Relaxed structures: CaPd2As2

Biaxial strain was applied to CaPd2As2 in the (001) plane. Positive strain is tensile. Indices refer to the conventional cell of the ordered crystal (I4/mmm). The atoms and the rest of the lattice relaxed, so that the only stress is the imposed one.

CaPd2As2 (I4/mmm), relaxed in PBE (CP2K):
{"group": "I4/mmm", "cell": {"a": 4.369, "c": 10.326}, "sites": [["As", "4e", 0, 0, 0.3789], ["Ca", "2a", 0, 0, 0], ["Pd", "4d", 0, 0.5, 0.25]]}

CaPd2As2 (I4/mmm), +1% biaxial strain in the (001) plane, relaxed in PBEsol (VASP):
{"group": "I4/mmm", "cell": {"a": 4.323, "c": 10.03}, "sites": [["As", "4e", 0, 0, 0.3773], ["Ca", "2a", 0, 0, 0], ["Pd", "4d", 0, 0.5, 0.25]]}

CaPd2As2 (I4/mmm), +1% biaxial strain in the (001) plane, relaxed in PBE (CP2K):
{"group": "I4/mmm", "cell": {"a": 4.412, "c": 10.21}, "sites": [["As", "4e", 0, 0, 0.3774], ["Ca", "2a", 0, 0, 0], ["Pd", "4d", 0, 0.5, 0.25]]}

CaPd2As2 (I4/mmm), +2% biaxial strain in the (001) plane, relaxed in PBEsol (VASP):
{"group": "I4/mmm", "cell": {"a": 4.366, "c": 9.92}, "sites": [["As", "4e", 0, 0, 0.3757], ["Ca", "2a", 0, 0, 0], ["Pd", "4d", 0, 0.5, 0.25]]}

CaPd2As2 (I4/mmm), +2% biaxial strain in the (001) plane, relaxed in PBE (CP2K):
{"group": "I4/mmm", "cell": {"a": 4.456, "c": 10.096}, "sites": [["As", "4e", 0, 0, 0.3758], ["Ca", "2a", 0, 0, 0], ["Pd", "4d", 0, 0.5, 0.25]]}

CaPd2As2 (I4/mmm), +3% biaxial strain in the (001) plane, relaxed in PBEsol (VASP):
{"group": "I4/mmm", "cell": {"a": 4.409, "c": 9.816}, "sites": [["As", "4e", 0, 0, 0.374], ["Ca", "2a", 0, 0, 0], ["Pd", "4d", 0, 0.5, 0.25]]}

CaPd2As2 (I4/mmm), +3% biaxial strain in the (001) plane, relaxed in r2SCAN (VASP):
{"group": "I4/mmm", "cell": {"a": 4.431, "c": 9.924}, "sites": [["As", "4e", 0, 0, 0.3756], ["Ca", "2a", 0, 0, 0], ["Pd", "4d", 0, 0.5, 0.25]]}

CaPd2As2 (I4/mmm), +3% biaxial strain in the (001) plane, relaxed in PBE (CP2K):
{"group": "I4/mmm", "cell": {"a": 4.5, "c": 9.988}, "sites": [["As", "4e", 0, 0, 0.3742], ["Ca", "2a", 0, 0, 0], ["Pd", "4d", 0, 0.5, 0.25]]}

CaPd2As2 (I4/mmm), +3% biaxial strain in the (001) plane, other dimensions held, relaxed in PBEsol (VASP):
{"group": "I4/mmm", "cell": {"a": 4.409, "c": 10.142}, "sites": [["As", "4e", 0, 0, 0.3746], ["Ca", "2a", 0, 0, 0], ["Pd", "4d", 0, 0.5, 0.25]]}

CaPd2As2 (I4/mmm), +3% biaxial strain in the (001) plane, other dimensions held, relaxed in PBE (CP2K):
{"group": "I4/mmm", "cell": {"a": 4.5, "c": 10.328}, "sites": [["As", "4e", 0, 0, 0.3749], ["Ca", "2a", 0, 0, 0], ["Pd", "4d", 0, 0.5, 0.25]]}
